Relaxed structures from a DFT study of W on Zr's site in ZrO2 (P42/nmc)

They can include metastable forms and reference structures, such as a clean host or a free molecule. Learned potentials proposed many of the starting structures, and made any amorphous part.

A periodic cell (O40WZr19, charge -3, atomic moments summing to 1 μB), relaxed in DD-RSH-CAM:
60
Lattice="3.6008 7.2017 -5.2272 3.6008 7.2017 5.2272 7.2017 -3.6008 -5.2272" pbc="T T T"
O 9.866 2.608 -8.18
O 8.101 4.426 -7.556
Zr 9.933 4.498 -6.678
Zr 6.316 4.561 -6.457
O 6.673 2.726 -5.677
O 9.989 2.771 -5.575
O 10.083 6.233 -5.579
O 13.591 9.843 -5.56
O 6.394 6.397 -5.468
O 8.273 0.876 -4.89
O 4.75 4.487 -4.897
O 8.124 4.585 -4.9
O 11.624 8.136 -4.922
O 8.308 8.079 -4.793
Zr 8.033 2.709 -3.967
Zr 8.015 -0.991 -3.934
Zr 4.462 6.309 -3.934
Zr 11.631 6.344 -3.942
Zr 7.963 9.889 -3.852
Zr 11.631 9.945 -3.91
Zr 4.306 2.698 -3.84
Zr 7.981 6.3 -3.835
O 9.886 2.665 -2.962
O 6.259 2.792 -2.982
O 9.826 9.858 -2.954
O 6.254 -0.786 -2.905
O 6.212 6.07 -2.925
O 9.853 6.348 -2.932
O 6.189 10.135 -2.939
O 2.527 2.727 -2.753
O 4.376 8.094 -2.57
O 4.437 0.984 -2.251
O 8.014 1.06 -2.29
O 4.379 4.388 -2.29
O 8.101 4.495 -2.309
O 11.665 8.118 -2.329
O 8.107 11.689 -2.295
O 7.958 8.11 -2.142
Zr 2.565 0.895 -1.397
Zr 6.215 4.441 -1.435
Zr 9.848 8.133 -1.364
Zr 6.236 11.703 -1.42
Zr 6.268 0.875 -1.264
Zr 9.86 4.477 -1.274
Zr 2.612 4.461 -1.224
O 10.068 6.297 -0.361
W 6.659 8.047 -0.414
O 6.358 2.748 -0.335
O 2.741 2.577 -0.246
O 6.22 6.045 -0.179
O 6.362 10.104 -0.174
O 0.891 0.852 0.159
O 4.347 4.439 0.332
O 8.314 4.502 0.313
O 4.729 8.092 0.271
O 8.636 8.255 0.385
Zr 7.969 6.428 1.226
Zr 4.501 6.254 1.303
O 6.256 6.238 2.46
O 4.414 8.06 2.804

A periodic cell (O40WZr19, charge -4), relaxed in DD-RSH-CAM:
60
Lattice="3.6008 7.2017 -5.2272 3.6008 7.2017 5.2272 7.2017 -3.6008 -5.2272" pbc="T T T"
O 9.948 2.671 -8.169
O 8.075 4.459 -7.553
Zr 6.326 4.648 -6.513
Zr 9.904 4.627 -6.5
O 9.844 2.74 -5.585
O 10.056 6.419 -5.594
O 13.291 9.924 -5.636
O 6.362 2.851 -5.541
O 6.322 6.408 -5.511
O 4.362 4.591 -5.039
O 8.302 4.634 -5.014
O 8.043 1.002 -4.901
O 8.113 8.203 -4.916
O 11.656 8.182 -4.883
Zr 4.434 2.837 -4.013
Zr 8.038 2.897 -3.955
Zr 11.662 6.342 -4.003
Zr 11.792 10.031 -3.99
Zr 8.128 -0.825 -3.915
Zr 8.201 9.989 -3.928
Zr 4.733 6.365 -3.753
Zr 7.944 6.398 -3.754
O 6.344 5.051 -3.537
O 6.31 -1.096 -2.965
O 2.676 2.438 -2.975
O 9.862 2.454 -3.031
O 6.361 9.997 -3.001
O 6.276 2.488 -2.934
O 9.89 6.271 -2.882
O 9.975 9.795 -2.931
O 4.388 4.286 -2.338
O 8.223 4.286 -2.297
O 11.748 7.989 -2.291
O 4.567 8.108 -2.337
O 8.132 8.15 -2.313
O 8.188 11.645 -2.336
O 4.507 0.703 -2.222
O 8.06 0.689 -2.248
W 6.342 7.584 -1.741
Zr 6.316 4.717 -1.507
Zr 2.68 0.981 -1.315
Zr 6.313 1.063 -1.262
Zr 2.688 4.594 -1.291
Zr 9.957 8.178 -1.269
Zr 6.313 11.632 -1.322
Zr 9.93 4.56 -1.228
O 2.606 2.761 -0.347
O 6.321 2.842 -0.279
O 10.016 6.365 -0.302
O 6.324 6.408 -0.217
O 6.271 9.939 -0.236
O 0.886 0.916 0.305
O 4.454 4.572 0.259
O 8.175 4.648 0.294
O 4.245 8.095 0.374
O 8.371 8.17 0.37
Zr 4.442 6.334 1.327
Zr 8.123 6.425 1.351
O 6.292 6.255 2.314
O 4.462 7.922 2.954

A periodic cell (O40WZr19, charge -2, atomic moments summing to 1.9 μB), relaxed in DD-RSH-CAM:
60
Lattice="3.6008 7.2017 -5.2272 3.6008 7.2017 5.2272 7.2017 -3.6008 -5.2272" pbc="T T T"
O 9.983 2.904 -8.177
O 8.14 4.546 -7.523
Zr 10.111 4.519 -6.592
Zr 6.373 4.417 -6.5
O 10.029 2.737 -5.572
O 6.335 6.27 -5.563
O 6.424 2.616 -5.547
O 9.894 6.261 -5.505
O 13.499 9.823 -5.504
O 4.584 4.413 -5.06
O 8.247 0.874 -4.854
O 8.044 4.453 -4.887
O 8.148 8.064 -4.891
O 11.36 8.193 -4.789
Zr 4.261 2.602 -3.996
Zr 4.532 6.148 -3.993
Zr 8.164 -0.991 -3.881
Zr 7.968 2.652 -3.862
Zr 8.057 6.242 -3.946
Zr 11.638 6.387 -3.909
Zr 8.12 9.875 -3.922
Zr 11.747 9.94 -3.853
O 9.899 2.657 -2.95
O 6.28 6.037 -3.013
O 6.35 10.264 -3.017
O 6.344 -0.922 -2.903
O 6.172 2.709 -2.935
O 9.826 6.357 -2.878
O 9.914 9.941 -2.891
O 2.582 2.652 -2.799
O 4.345 4.515 -2.4
O 8.225 11.802 -2.396
O 4.467 0.866 -2.309
O 8.094 4.404 -2.272
O 11.738 8.17 -2.281
O 8.038 1.041 -2.228
O 8.003 8.216 -2.248
O 4.734 8.346 -2.183
Zr 6.393 11.75 -1.494
Zr 2.642 0.852 -1.356
Zr 6.169 4.513 -1.421
Zr 9.857 4.447 -1.253
Zr 9.83 8.042 -1.346
Zr 6.266 0.939 -1.24
Zr 2.662 4.444 -1.177
W 6.445 8.244 -0.72
O 2.721 2.606 -0.265
O 6.188 2.774 -0.314
O 6.347 6.199 -0.306
O 10.074 6.249 -0.319
O 6.035 10.232 -0.213
O 4.447 4.485 0.239
O 8.236 4.487 0.338
O 8.325 7.982 0.274
O 0.952 0.808 0.355
O 4.556 8.135 0.35
Zr 4.492 6.267 1.276
Zr 8.113 6.239 1.377
O 6.314 6.362 2.286
O 4.426 8.042 2.945
